Cubic ScRuNiIn from first principles

ScRuNiIn was built from ScIrNiIn (F-43m) by replacing Ir by Ru.

How was it computed?
Our DFT code relaxed the cell in r2SCAN, with our DFT code's soft PAW datasets, plane waves to 500 eV, Gaussian smearing of 0.1 eV. A copy was also relaxed with the hybrid HSE06 (our DFT code).

Computing times, on virtual CPUs of a shared AMD EPYC server
Method | k-points | One run
r2SCAN (our DFT code) | 10×10×10 | 30 s on 1 CPU
TPSS (VASP) | 10×10×10 | not given
HSE06 (our DFT code) | 8×8×8 | 30 s on 4 CPUs
PBEsol+DMFT (w2dynamics) | 16×16×16 | not given
One run is the wall time to compute the 4-atom cell from scratch, at fixed geometry with those k-points, plus any analysis of its bands, orbitals and charges, which differs between methods. DMFT's k-points and times are for primitive cells, which can have fewer atoms, and one run covers its bands and all the iterations of its loop.

The properties listed below are for a state with no moment on Ni. The plasma energy is the unscreened one, from the bands' slopes on the Fermi surface, which was sampled on a fine grid of its own, and not on the k-mesh. It is not the plasmon's energy, which is shifted by transitions between bands. Among metals that have been measured, Drude fits to optical data mostly come within 10% of such values for simple and noble metals. They are up to about 40% lower for transition metals and their compounds, and lower still for strongly correlated ones. The resistivity is only the part that phonons cause in a perfect, ordered crystal, by the Boltzmann equation with harmonic phonons and no thermal expansion. In tests, half of 74 compounds measured 1.1 to 2 times r2SCAN's value, or 1.2 to 2.1 times PBEsol's, in part from their defects. A quarter measured more, carbides often several times as much, and a few about a third less than was computed. HSE06 tends to make a metal's bands too wide and its moments too large, so a GGA is often nearer to measurement.

Where are the atoms?
The crystal is cubic (F-43m). Its primitive cell in POSCAR format:
ScRuNiIn
1.0
0 3.1578 3.1578
3.1578 0 3.1578
3.1578 3.1578 0
Sc Ni In Ru
1 1 1 1
Direct
0 0 0
0.75 0.75 0.75
0.5 0.5 0.5
0.25 0.25 0.25

What is known of its stability?
At 0 K, r2SCAN finds no imaginary vibration in a supercell of 256 atoms.

What does the calculation predict?
Property | r2SCAN | HSE06
Formation energy (eV/atom) | −0.429 | −0.516
Volume per atom (Å³) | 15.74 | 15.70
Resistivity from phonons at 300 K (mean over directions), in μΩ cm | 14.5 | n/a
Drude plasma energy (mean over directions), in eV | 3.01 | n/a

It has no band gap in r2SCAN. It has none in HSE06 either. Local-orbital BLYP in the program SIESTA disagrees on the volume per atom, giving 16.86 Å³. Dynamical mean-field theory (PBEsol+DMFT in w2dynamics; U = 8.5 eV and J = 0.93 eV on Ni d; U = 4.7 eV and J = 0.62 eV on Ru d) describes the paramagnet at 600 K. Such results depend on U and J. The paramagnet is a Fermi liquid. It has a mass enhancement of 1.2 and no large unscreened d moment.